Relaxed structures: HfTiO4

In HfTiO4, every Ti atom was replaced by Ge or Sn. Each began in the structure of HfTiO4, and the atoms and the lattice relaxed within its symmetry.

HfTiO4 (Cm), relaxed in r2SCAN:
{"group": "Cm", "cell": {"a": 12.767, "b": 3.866, "c": 6.761, "beta": 107.21}, "sites": [["Hf", "2a", 0.099, 0, 0.7047], ["Hf", "2a", 0.3063, 0.5, 0.7101], ["O", "2a", 0.056, 0, 0.3664], ["O", "2a", 0.1348, 0, 0.0187], ["O", "2a", 0.1425, 0.5, 0.7188], ["O", "2a", 0.2359, 0.5, 0.3473], ["O", "2a", 0.2597, 0, 0.6432], ["O", "2a", 0.3572, 0, 0.2953], ["O", "2a", 0.3726, 0.5, 0.0103], ["O", "2a", 0.4388, 0.5, 0.6157], ["Ti", "2a", 0.1975, 0, 0.2835], ["Ti", "2a", 0.3997, 0.5, 0.286]]}

HfSnO4 (Cm), relaxed in r2SCAN:
{"group": "Cm", "cell": {"a": 13.02, "b": 3.968, "c": 6.941, "beta": 106.83}, "sites": [["Hf", "2a", 0.1018, 0, 0.7145], ["Hf", "2a", 0.3062, 0.5, 0.715], ["O", "2a", 0.0609, 0, 0.3798], ["O", "2a", 0.129, 0, 0.0022], ["O", "2a", 0.1438, 0.5, 0.7071], ["O", "2a", 0.2392, 0.5, 0.3511], ["O", "2a", 0.2608, 0, 0.6412], ["O", "2a", 0.3563, 0, 0.2944], ["O", "2a", 0.3692, 0.5, 0.9975], ["O", "2a", 0.4395, 0.5, 0.6138], ["Sn", "2a", 0.1942, 0, 0.2908], ["Sn", "2a", 0.3991, 0.5, 0.2926]]}

HfGeO4 (C2/m), held on the lattice of HfTiO4, relaxed in r2SCAN:
{"group": "C2/m", "cell": {"a": 12.767, "b": 3.866, "c": 6.761, "beta": 107.21}, "sites": [["Ge", "4i", 0.1569, 0, 0.9453], ["Hf", "4i", 0.1349, 0, 0.4384], ["O", "4i", 0.0681, 0, 0.6866], ["O", "4i", 0.0972, 0, 0.1413], ["O", "4i", 0.188, 0.5, 0.4901], ["O", "4i", 0.1925, 0.5, 0.9634]]}

HfGeO4 (C2/m), held on the lattice of HfTiO4, relaxed in PBEsol:
{"group": "C2/m", "cell": {"a": 12.74, "b": 3.86, "c": 6.738, "beta": 107.14}, "sites": [["Ge", "4i", 0.1561, 0, 0.9449], ["Hf", "4i", 0.1354, 0, 0.4395], ["O", "4i", 0.0666, 0, 0.6845], ["O", "4i", 0.0954, 0, 0.1415], ["O", "4i", 0.1886, 0.5, 0.4913], ["O", "4i", 0.1921, 0.5, 0.9629]]}
